Relaxed structures: Hf6CoBi2

Biaxial strain was applied to Hf6CoBi2 in the (0001) plane. Positive strain is tensile. Indices refer to the conventional cell of the ordered crystal (P-62m). The atoms and the rest of the lattice relaxed, so that the only stress is the imposed one.

Hf6CoBi2 (P-62m), relaxed in PBE (GPAW):
{"group": "P-62m", "cell": {"a": 7.864, "c": 3.63}, "sites": [["Bi", "2c", "1/3", "2/3", 0], ["Co", "1b", 0, 0, 0.5], ["Hf", "3f", 0, 0.2348, 0], ["Hf", "3g", 0, 0.6126, 0.5]]}

Hf6CoBi2 (P-62m), -3% biaxial strain in the (0001) plane, relaxed in PBE (GPAW):
{"group": "P-62m", "cell": {"a": 7.628, "c": 3.741}, "sites": [["Bi", "2c", "1/3", "2/3", 0], ["Co", "1b", 0, 0, 0.5], ["Hf", "3f", 0, 0.234, 0], ["Hf", "3g", 0, 0.6113, 0.5]]}

Hf6CoBi2 (P-62m), -1.5% biaxial strain in the (0001) plane, relaxed in PBE (GPAW):
{"group": "P-62m", "cell": {"a": 7.746, "c": 3.683}, "sites": [["Bi", "2c", "1/3", "2/3", 0], ["Co", "1b", 0, 0, 0.5], ["Hf", "3f", 0, 0.2345, 0], ["Hf", "3g", 0, 0.612, 0.5]]}

Hf6CoBi2 (P-62m), +1.5% biaxial strain in the (0001) plane, relaxed in PBE (GPAW):
{"group": "P-62m", "cell": {"a": 7.982, "c": 3.586}, "sites": [["Bi", "2c", "1/3", "2/3", 0], ["Co", "1b", 0, 0, 0.5], ["Hf", "3f", 0, 0.2346, 0], ["Hf", "3g", 0, 0.6133, 0.5]]}

Hf6CoBi2 (P-62m), +3% biaxial strain in the (0001) plane, relaxed in PBE (GPAW) (doubtful):
{"group": "P-62m", "cell": {"a": 8.1, "c": 3.515}, "sites": [["Bi", "2c", "1/3", "2/3", 0], ["Co", "1b", 0, 0, 0.5], ["Hf", "3f", 0, 0.2346, 0], ["Hf", "3g", 0, 0.6146, 0.5]]}

Hf6CoBi2 (P-62m), +3% biaxial strain in the (0001) plane, other dimensions held, relaxed in PBE (GPAW):
{"group": "P-62m", "cell": {"a": 8.1, "c": 3.63}, "sites": [["Bi", "2c", "1/3", "2/3", 0], ["Co", "1b", 0, 0, 0.5], ["Hf", "3f", 0, 0.2321, 0], ["Hf", "3g", 0, 0.6157, 0.5]]}
